Relaxed structures: SnZnSeTe

In SnZnSeTe, every Zn atom was replaced by Mg, Cd or Hg. Each began in the structure of SnZnSeTe, and the atoms and the lattice relaxed within its symmetry.

SnZnSeTe (P63mc), relaxed in vdW-DF (SIESTA):
{"group": "P6_3mc", "cell": {"a": 4.256, "c": 17.589}, "sites": [["Se", "2b", "1/3", "2/3", 0.884], ["Sn", "2b", "1/3", "2/3", 0.1802], ["Te", "2b", "1/3", "2/3", 0.5835], ["Zn", "2b", "1/3", "2/3", 0.3523]]}

SnMgSeTe (P63mc), relaxed in rVV10 (our DFT code):
{"group": "P6_3mc", "cell": {"a": 4.275, "c": 16.357}, "sites": [["Mg", "2b", "1/3", "2/3", 0.3955], ["Se", "2b", "1/3", "2/3", 0.8489], ["Sn", "2b", "1/3", "2/3", 0.1802], ["Te", "2b", "1/3", "2/3", 0.5754]]}

SnCdSeTe (P63mc), relaxed in rVV10 (our DFT code):
{"group": "P6_3mc", "cell": {"a": 4.335, "c": 16.975}, "sites": [["Cd", "2b", "1/3", "2/3", 0.3499], ["Se", "2b", "1/3", "2/3", 0.8979], ["Sn", "2b", "1/3", "2/3", 0.1734], ["Te", "2b", "1/3", "2/3", 0.5788]]}

SnHgSeTe (P63mc), relaxed in rVV10 (our DFT code) (doubtful: two programs disagree under rVV10):
{"group": "P6_3mc", "cell": {"a": 4.362, "c": 16.901}, "sites": [["Hg", "2b", "1/3", "2/3", 0.3476], ["Se", "2b", "1/3", "2/3", 0.9002], ["Sn", "2b", "1/3", "2/3", 0.1733], ["Te", "2b", "1/3", "2/3", 0.5789]]}

SnHgSeTe (P63mc), relaxed in vdW-DF (SIESTA):
{"group": "P6_3mc", "cell": {"a": 4.487, "c": 17.473}, "sites": [["Hg", "2b", "1/3", "2/3", 0.35], ["Se", "2b", "1/3", "2/3", 0.8927], ["Sn", "2b", "1/3", "2/3", 0.1742], ["Te", "2b", "1/3", "2/3", 0.5831]]}

SnCdSeTe (P63mc), held on the lattice of SnZnSeTe, relaxed in rVV10 (our DFT code):
{"group": "P6_3mc", "cell": {"a": 4.144, "c": 16.773}, "sites": [["Cd", "2b", "1/3", "2/3", 0.3453], ["Se", "2b", "1/3", "2/3", 0.9068], ["Sn", "2b", "1/3", "2/3", 0.1736], ["Te", "2b", "1/3", "2/3", 0.5744]]}
